Monoclinic NbW3O8 from first principles

NbW3O8 was built from NbV3O8 (Cm; itself made from VO2 by substitution) by replacing V by W.

How was it computed?
The geometry is from PBEsol (420 eV cutoff) under symmetry constraints. Values from the machine-learned potential MACE-MPA-0 follow a separate relaxation.

Computing times, on virtual CPUs of a shared Intel Xeon (Granite Rapids) server
Method | k-points | One run
PBEsol | 9×9×5 | 3 min on 2 CPUs
r2SCAN | 9×9×5 | 3.8 min on 2 CPUs
MACE-MPA-0 | n/a | under 1 s on 1 CPU
One run is the wall time to compute the 12-atom cell from scratch, at fixed geometry with those k-points, plus any analysis of its bands, orbitals and charges, which differs between methods.

The density of states is a broadened average over interpolated bands, and can be 20% or more from the value at the Fermi level itself.

Where are the atoms?
The crystal is monoclinic (Cm). Its primitive cell in extended XYZ format, in Å:
12
Lattice="6.0132 -1.9986 -0.2486 6.0132 1.9986 -0.2486 -2.1039 0 6.2188" pbc="T T T"
O 5.843 0 5.833
O 4.105 0 -0.08
O 7.974 0 3.632
O 1.931 0 1.959
O 6.114 0 1.834
O 3.823 0 3.927
O 10.103 0 1.598
O -0.205 0 4.122
W 8.08 0 1.405
W 5.816 0 3.845
W 4.085 0 1.901
Nb 1.866 0 4.354

What does the calculation predict?
Property | PBEsol | MACE-MPA-0
Formation energy (eV/atom) | −2.013 | n/a
Volume per atom (Å³) | 12.28 | 14.81
Bulk modulus (GPa) | n/a | 123
Density of states within 0.4 eV of E_F (states/eV per atom) | 0.30 | n/a

It has no band gap in PBEsol, and the states at the Fermi level are mainly W d and O p.

What is known of its stability?
At 0 K, MACE-MPA-0 finds no imaginary vibration at the zone centre.